Relaxed structures: Y2Cu4GaAl3

One point defect at a time was put into Y2Cu4GaAl3: Al-on-Y antisite; Ga-on-Y antisite. The perfect cell has 30 atoms. Its lattice was held, and the atoms relaxed.

Y2Cu4GaAl3 (P-4m2), relaxed in r2SCAN:
{"group": "P-4m2", "cell": {"a": 4.122, "c": 10.016}, "sites": [["Al", "1d", 0, 0, 0.5], ["Al", "2g", 0, 0.5, 0.873], ["Cu", "1a", 0, 0, 0], ["Cu", "1b", 0.5, 0.5, 0], ["Cu", "2g", 0, 0.5, 0.6344], ["Ga", "1c", 0.5, 0.5, 0.5], ["Y", "2g", 0, 0.5, 0.2478]]}

Y2Cu4GaAl3 (P-4m2), relaxed in PBEsol:
{"group": "P-4m2", "cell": {"a": 4.095, "c": 9.969}, "sites": [["Al", "1d", 0, 0, 0.5], ["Al", "2g", 0, 0.5, 0.8719], ["Cu", "1a", 0, 0, 0], ["Cu", "1b", 0.5, 0.5, 0], ["Cu", "2g", 0, 0.5, 0.6343], ["Ga", "1c", 0.5, 0.5, 0.5], ["Y", "2g", 0, 0.5, 0.2481]]}

A neutral Al-on-Y antisite in Y2Cu4GaAl3 (P-4m2), 30-atom cell, relaxed in r2SCAN:
30
Lattice="4.1216 -4.1216 0 -8.2433 -4.1216 0 0 0 -10.0159" pbc="T T T"
Cu -2.043 -6.337 -9.993
Cu -6.201 -6.027 -9.993
Cu -8.088 -4.141 -9.994
Cu -4.277 -4.103 -9.994
Cu 0 -4.122 -9.972
Cu -2.061 -2.061 -9.97
Al -2.124 -4.186 -8.78
Al 2.124 -4.058 -8.78
Al -4.122 -6.182 -8.549
Al -6.182 -4.122 -8.464
Y 0.047 -6.135 -7.513
Y -0.047 -2.108 -7.513
Cu -2.026 -4.11 -6.369
Cu 2.026 -4.133 -6.369
Cu -6.182 -4.122 -6.129
Ga -2.035 -6.127 -4.958
Al -4.052 -4.118 -4.986
Al 0 -4.122 -4.966
Al 4.052 -4.125 -4.986
Ga -2.061 -2.061 -4.982
Ga 2.035 -2.117 -4.958
Cu -4.122 -6.182 -3.672
Cu -0.033 -2.074 -3.616
Cu -4.089 -2.047 -3.616
Y -6.182 -4.122 -2.55
Y -2.05 -4.111 -2.412
Y 2.05 -4.132 -2.412
Al -4.122 -6.182 -1.317
Al 0.007 -6.176 -1.237
Al -0.007 -2.067 -1.237

A neutral Al-on-Y antisite in Y2Cu4GaAl3 (P-4m2), 30-atom cell, relaxed in PBEsol:
30
Lattice="4.0945 -4.0945 0 -8.1891 -4.0946 0 0 0 -9.9695" pbc="T T T"
Cu -2.035 -6.287 -9.945
Cu -6.154 -5.997 -9.945
Cu -8.044 -4.108 -9.946
Cu -4.24 -4.082 -9.946
Cu 0 -4.095 -9.936
Cu -2.047 -2.047 -9.933
Al -2.101 -4.15 -8.738
Al 2.101 -4.039 -8.738
Al -4.095 -6.142 -8.398
Al -6.142 -4.095 -8.435
Y 0.045 -6.099 -7.477
Y -0.045 -2.091 -7.477
Cu -2.017 -4.091 -6.348
Cu 2.017 -4.098 -6.348
Cu -6.142 -4.095 -6.118
Al -4.031 -4.098 -4.966
Al 0 -4.095 -4.95
Al 4.031 -4.091 -4.966
Ga -2.047 -2.047 -4.972
Ga -2.025 -6.093 -4.934
Ga 2.025 -2.097 -4.934
Cu -4.095 -6.142 -3.642
Cu -0.035 -2.059 -3.605
Cu -4.059 -2.036 -3.605
Y -6.142 -4.095 -2.538
Y -2.039 -4.087 -2.409
Y 2.039 -4.102 -2.409
Al -4.095 -6.142 -1.303
Al 0.003 -6.139 -1.245
Al -0.004 -2.051 -1.245

A neutral Ga-on-Y antisite in Y2Cu4GaAl3 (P-4m2), 30-atom cell, relaxed in r2SCAN:
30
Lattice="4.1216 -4.1216 0 -8.2433 -4.1216 0 0 0 -10.0159" pbc="T T T"
Cu -2.027 -6.349 -10.007
Cu -6.216 -6.016 -10.007
Cu -8.076 -4.156 -10.007
Cu -4.289 -4.087 -10.007
Cu 0 -4.122 -9.957
Cu -2.061 -2.061 -9.956
Al -2.137 -4.197 -8.774
Al 2.137 -4.046 -8.774
Ga -4.122 -6.182 -8.614
Al -6.182 -4.122 -8.442
Y 0.057 -6.124 -7.506
Y -0.057 -2.119 -7.506
Cu -2.013 -4.098 -6.361
Cu 2.013 -4.145 -6.361
Cu -6.182 -4.122 -6.111
Ga -2.031 -6.12 -4.961
Al -4.045 -4.112 -4.988
Al 4.045 -4.131 -4.988
Ga -2.061 -2.061 -4.963
Ga 2.031 -2.123 -4.961
Al 0 -4.122 -4.948
Cu -4.122 -6.182 -3.689
Cu -0.03 -2.072 -3.609
Cu -4.092 -2.05 -3.609
Y -6.182 -4.122 -2.557
Y -2.052 -4.113 -2.404
Y 2.052 -4.13 -2.404
Al -4.122 -6.182 -1.338
Al 0.017 -6.165 -1.238
Al -0.017 -2.078 -1.238

A neutral Ga-on-Y antisite in Y2Cu4GaAl3 (P-4m2), 30-atom cell, relaxed in PBEsol:
30
Lattice="4.0945 -4.0945 0 -8.1891 -4.0946 0 0 0 -9.9695" pbc="T T T"
Cu -2.016 -6.303 -9.961
Cu -6.173 -5.981 -9.961
Cu -8.027 -4.127 -9.962
Cu -4.256 -4.062 -9.962
Cu 0 -4.095 -9.917
Cu -2.047 -2.047 -9.916
Al -2.118 -4.166 -8.734
Al 2.118 -4.024 -8.734
Ga -4.095 -6.142 -8.475
Al -6.142 -4.095 -8.408
Y 0.056 -6.086 -7.471
Y -0.056 -2.103 -7.471
Cu -2.003 -4.077 -6.342
Cu 2.003 -4.112 -6.342
Cu -6.142 -4.095 -6.094
Al -4.022 -4.093 -4.967
Al 4.022 -4.096 -4.967
Ga -2.047 -2.047 -4.952
Ga -2.022 -6.085 -4.936
Al 0 -4.095 -4.931
Ga 2.022 -2.105 -4.936
Cu -4.095 -6.142 -3.654
Cu -0.031 -2.055 -3.6
Cu -4.063 -2.039 -3.6
Y -6.142 -4.095 -2.544
Y -2.043 -4.09 -2.401
Y 2.043 -4.099 -2.401
Al -4.095 -6.142 -1.318
Al 0.018 -6.123 -1.247
Al -0.018 -2.066 -1.247
